Orthorhombic Ba2MnGe3 from first principles

The starting structure is that of Ba2AgSi3 (Fddd), with Ag replaced by Mn, and Si replaced by Ge.

Method
VASP relaxed the atoms and the lattice in PBE, with PBE PAW potentials (Mn_pv, Ge_d, Ba_sv_GW), a 520 eV cutoff, Gaussian smearing of 0.1 eV and 4×4×4 k-points along the computed cell's own vectors. The spins are collinear and spin–orbit coupling is left out, so no moment has an orbital part. An atom's moment is the part within a sphere round it, so the atoms' moments needn't add up to the cell's. In a test, such moments on V to Ni lay typically 0.2 to 0.4 μB from measured ordered moments. In a test, a search of spin orders like the one below ended with antiparallel spins for three in four known antiferromagnets, and with parallel ones for seven in eight ferromagnets.

Computing times, on virtual CPUs of a shared Intel Xeon server
Method | k-points | Work | Runs | Total CPU time
PBE (VASP) | 4×4×4 | 1 cell of 24 atoms, relaxed | 4 | 13 h
A total includes any relaxation, mostly from another method's geometry, and further runs for band edges, spin states, other properties or references, whose cells and meshes can differ.

The PBE formation energy is against the pure elements, each relaxed by the same method, and has no fitted corrections. In a test on known compounds, such values lay typically 0.05 eV per atom from measured enthalpies, and over 0.18 in one case of ten. It doesn't show whether the crystal is stable against other compounds.

Results
Property | Method and value
Net spin moment of the 24-atom cell | PBE gives 15.27 μB
Formation energy | PBE gives −0.370 eV/atom
Volume | PBE gives 28.04 Å³ per atom

In PBE the state given has parallel spins, and no gap or one of under 0.1 eV. Its spins started with sizes of 4 μB on Mn. The crystal was first relaxed from a start with parallel spins, and two other patterns of signs were then tried at that geometry. The first state is the one given. The nearest other had antiparallel spins that cancel, and lay 3 meV per atom of Mn above it. So small a difference leaves the true order open. The relaxation kept the symmetry of the atoms and their starting spins. Any distortions of under 0.02 Å were then averaged out.

Structure
The crystal is orthorhombic (Fddd). Its 24-atom cell in extended XYZ format, in Å:
24
Lattice="0 7.6306 10.0158 4.4021 0 10.0158 4.4021 7.6306 0" pbc="T T T"
Mn 2.201 1.268 5.008
Mn 4.402 2.547 10.016
Mn 2.201 6.362 5.008
Mn 4.402 12.714 10.016
Ge 6.627 8.931 10.006
Ge 6.627 6.331 10.025
Ge 2.177 8.931 10.025
Ge 2.177 6.331 10.006
Ge 4.379 10.146 15.033
Ge 4.379 5.115 4.998
Ge 4.426 10.146 4.998
Ge 6.603 14.04 15.024
Ge 4.402 10.225 10.016
Ge 4.402 5.037 10.016
Ge 6.603 8.852 15.024
Ge 4.426 5.115 15.033
Ba 2.201 3.815 2.518
Ba 4.402 7.631 17.542
Ba 4.402 7.631 2.49
Ba 2.201 3.815 7.498
Ba 4.402 7.631 12.429
Ba 4.402 7.631 7.602
Ba 6.603 11.446 12.61
Ba 6.603 11.446 17.437

Spin moments in μB, in the same order of atoms:
PBE: 3.61 3.61 3.61 3.61 −0.02 −0.02 −0.02 −0.02 −0.02 −0.02 −0.02 −0.03 −0.03 −0.03 −0.03 −0.02 0.00 0.00 0.00 0.00 0.01 0.01 0.01 0.01